Crystal record: In2GaP3 (C2221)

In2GaP3 was built from In2GaSb3 (I-4m2; itself made from InSb by substitution) by rearranging the Ga and In atoms into a pattern of space group C2221, then replacing Sb by P.

Method
We optimised the atoms and lattice with plane-wave PBE in VASP, keeping the symmetry. We then ran rSCAN (VASP) on the result. For comparison we relaxed it with the machine-learned potential MACE-MPA-0.

Computing times, on virtual CPUs of a shared server
Method | k-points | One run
PBE (VASP) | 5×5×5 | 3.7 min on 2 CPUs
rSCAN (VASP) | 5×5×5 | 2.7 min on 8 CPUs
MACE-MPA-0 | n/a | under 1 s on 1 CPU
One run is the wall time to compute the 12-atom cell from scratch, at fixed geometry with those k-points, plus any analysis of its bands, orbitals and charges, which differs between methods.

The formation energy's elemental references include orthorhombic P.

Structure
The crystal is orthorhombic (C2221). Its primitive cell in extended XYZ format, in Å:
12
Lattice="4.1149 4.1149 0 4.1014 -4.1014 0 -2.0574 -2.0574 -8.6881" pbc="T T T"
Ga 2.057 2.057 -0.055
Ga 4.108 0.007 -2.841
In 2.051 -2.051 -0.02
In 0 0 -2.876
In 2.057 2.057 -5.754
In 2.051 -2.051 -5.83
P 1.936 0.032 -7.321
P 2.166 -4.133 -7.321
P 4.14 1.943 -4.263
P 4.077 -1.929 -4.263
P 2.145 0.095 -1.448
P 6.071 -0.081 -1.448

In has 4 P at 2.56 to 2.58 Å; Ga has 4 P at 2.40 to 2.41 Å.

Stability
At 0 K, PBE finds no imaginary vibration at the zone centre.

Properties
Property | Method and value
Band gap (eV) | PBE gives 0.72, rSCAN gives 1.14
Formation energy (eV/atom) | PBE gives −0.285, MACE-MPA-0 gives −0.286
Volume per atom (Å³) | PBE gives 24.44, MACE-MPA-0 gives 24.69
Bulk modulus (GPa) | MACE-MPA-0 gives 72
Harmonic-mean electron mass (m_e) | PBE gives 0.057
Harmonic-mean hole mass (m_e) | PBE gives 0.18

In PBE the gap is direct; the valence edge is mainly P p; the conduction edge is mainly P s and In s.